Computed properties of RbLiH2BrCl3 (P1)

This crystal was built from RbLiH2Cl4 (I222) by replacing 25% of the Cl by Br in an ordered pattern.

Method
GPAW relaxed the cell in PBEsol, with GPAW's PBE PAW data sets, plane waves to 450 eV, Gaussian smearing of 0.02 eV. A copy was also relaxed with the hybrid HSE06 (VASP) and the machine-learned potential PET-MAD-S 1.6.

Computing times, on virtual CPUs of a shared Intel Xeon server
Method | k-points | One run
PBEsol (GPAW) | 6×6×6 | 2.4 min on 2 CPUs
HSE06 (VASP) | 3×3×3 | not given
PET-MAD-S 1.6 | n/a | under 1 s on 1 CPU
One run is the wall time to compute the 8-atom cell from scratch, at fixed geometry with those k-points, plus any analysis of its bands, orbitals and charges, which differs between methods. Semilocal runs correct the energies, forces and stresses of HSE06 (VASP) for a coarse k-mesh, and a single run's time leaves them out.

The formation energy's elemental references include the Br2 molecule. The HSE06 k-mesh is coarse, which can put its gap about 0.05 eV off.

Properties
Band gap (eV): PBEsol gives 4.98, HSE06 gives 5.93
Formation energy (eV/atom): PBEsol gives −1.232, HSE06 gives −1.213, PET-MAD-S 1.6 gives −1.308
Volume per atom (Å³): PBEsol gives 23.43, HSE06 gives 25.56, PET-MAD-S 1.6 gives 24.29
Bulk modulus (GPa): PBEsol gives 13, PET-MAD-S 1.6 gives 13
Harmonic-mean electron mass (m_e): PBEsol gives 0.437, HSE06 gives 0.460

In PBEsol the gap is direct; the valence edge is mainly Br p and Cl p.

Stability
At 0 K, PBEsol finds no imaginary vibration at the zone centre.

Structure
data_RbLiH2BrCl3
_symmetry_space_group_name_H-M 'P1'
_symmetry_Int_Tables_number 1
_cell_length_a 5.754
_cell_length_b 6.358
_cell_length_c 6.375
_cell_angle_alpha 74.49
_cell_angle_beta 63.74
_cell_angle_gamma 64.19
loop_
_atom_site_label
_atom_site_fract_x
_atom_site_fract_y
_atom_site_fract_z
H1 0.164 0.3262 0.3364
H2 0.855 0.6843 0.6531
Li1 0.5028 0.4938 0.4925
Br1 0.5993 0.5504 0.8226
Cl1 0.0521 0.8097 0.5292
Cl2 0.9646 0.4427 0.2019
Cl3 0.382 0.1922 0.4607
Rb1 0.9802 0.0006 0.0036